Computed properties of In5GaAl2N6Sb2 (Pm)

In5GaAl2N6Sb2 was built from In3AlP3Sb (R3m; itself made from InP by substitution) by replacing 16.7% of the In by Ga in an ordered pattern, then replacing P by N.

How was it computed?
VASP relaxed the cell in r2SCAN, with PBE PAW potentials (N, Al, Ga_d, In_d, Sb), a 520 eV cutoff, Gaussian smearing of 0.1 eV. A copy was also relaxed with PBEsol (VASP).

Computing times, on virtual CPUs of a shared Intel Xeon server
Method | k-points | One run
r2SCAN (VASP) | 8×5×3 | 4.2 min on 12 CPUs
PBEsol (VASP) | 8×5×3 | 3.3 min on 8 CPUs
rSCAN (VASP) | 8×5×3 | 5.6 min on 12 CPUs
HSE06 (VASP) | 5×3×2 | 16 min on 16 CPUs
One run is the wall time to compute the 16-atom cell from scratch, at fixed geometry with those k-points, plus any analysis of its bands, orbitals and charges, which differs between methods.

An atom moved by 1.5 Å as the cell relaxed, so its bonds may not be those that it was built with. The cell's proportions changed by 38% as it relaxed. A machine-learned potential finds that this structure, once disturbed, distorts and gains at least 7 meV per atom. The density of states is a broadened average over interpolated bands, and can be 20% or more from the value at the Fermi level itself.

Where are the atoms?
The crystal is monoclinic (Pm). Its primitive cell in extended XYZ format, in Å:
16
Lattice="1.639 2.8388 0 -4.9342 2.8487 -0.3686 -0.8159 0.471 14.6371" pbc="T T T"
Al -1.595 2.813 -0.052
Al -4.901 2.83 -0.257
N -2.242 3.187 12.722
N -0.747 0.432 12.859
N -3.442 1.987 3.469
N -0.145 1.976 3.676
N -3.276 3.784 0.323
N -1.63 0.941 0.555
Ga -0.648 2.267 12.163
In -3.916 2.261 11.788
In -3.552 2.051 5.641
In -0.264 2.045 5.856
In -3.399 3.855 2.535
In -1.744 1.007 2.75
Sb -0.485 2.172 9.395
Sb -3.766 2.175 8.953

What does the calculation predict?
Property | r2SCAN | PBEsol
Formation energy (eV/atom) | −0.388 | −0.311
Volume per atom (Å³) | 17.16 | 16.84
Density of states within 0.4 eV of E_F (states/eV per atom) | 0.13 | 0.15

It has no band gap in r2SCAN.

What is known of its stability?
At 0 K, the machine-learned potential PET-MAD-S 1.6 finds a vibration that is very soft or unstable.